Relaxed structures: BaZrSe3

In BaZrSe3, every Ba atom was replaced by Sr or Pb. Each began in the structure of BaZrSe3, and the atoms and the lattice relaxed within its symmetry.

BaZrSe3 (P63/mmc), unstable to distortion according to a learned potential, relaxed in r2SCAN (VASP):
{"group": "P6_3/mmc", "cell": {"a": 7.211, "c": 6.435}, "sites": [["Ba", "2d", "1/3", "2/3", 0.75], ["Se", "6h", 0.172, 0.3441, 0.25], ["Zr", "2a", 0, 0, 0]]}

SrZrSe3 (P63/mmc), unstable to distortion according to a learned potential, relaxed in PBEsol (GPAW):
{"group": "P6_3/mmc", "cell": {"a": 6.96, "c": 6.245}, "sites": [["Se", "6h", 0.1785, 0.357, 0.25], ["Sr", "2d", "1/3", "2/3", 0.75], ["Zr", "2a", 0, 0, 0]]}

PbZrSe3 (P63/mmc), unstable to distortion according to a learned potential, relaxed in r2SCAN (VASP):
{"group": "P6_3/mmc", "cell": {"a": 7.038, "c": 6.415}, "sites": [["Pb", "2d", "1/3", "2/3", 0.75], ["Se", "6h", 0.1754, 0.3507, 0.25], ["Zr", "2a", 0, 0, 0]]}

PbZrSe3 (P63/mmc), unstable to distortion according to a learned potential, relaxed in PBEsol (GPAW):
{"group": "P6_3/mmc", "cell": {"a": 6.911, "c": 6.214}, "sites": [["Pb", "2d", "1/3", "2/3", 0.75], ["Se", "6h", 0.1798, 0.3596, 0.25], ["Zr", "2a", 0, 0, 0]]}

PbZrSe3 (P63/mmc), held on the lattice of BaZrSe3, relaxed in r2SCAN (VASP):
{"group": "P6_3/mmc", "cell": {"a": 7.213, "c": 6.436}, "sites": [["Pb", "2d", "1/3", "2/3", 0.75], ["Se", "6h", 0.1726, 0.3451, 0.25], ["Zr", "2a", 0, 0, 0]]}

PbZrSe3 (P63/mmc), held on the lattice of BaZrSe3, relaxed in PBEsol (GPAW):
{"group": "P6_3/mmc", "cell": {"a": 7.072, "c": 6.282}, "sites": [["Pb", "2d", "1/3", "2/3", 0.75], ["Se", "6h", 0.1767, 0.3533, 0.25], ["Zr", "2a", 0, 0, 0]]}
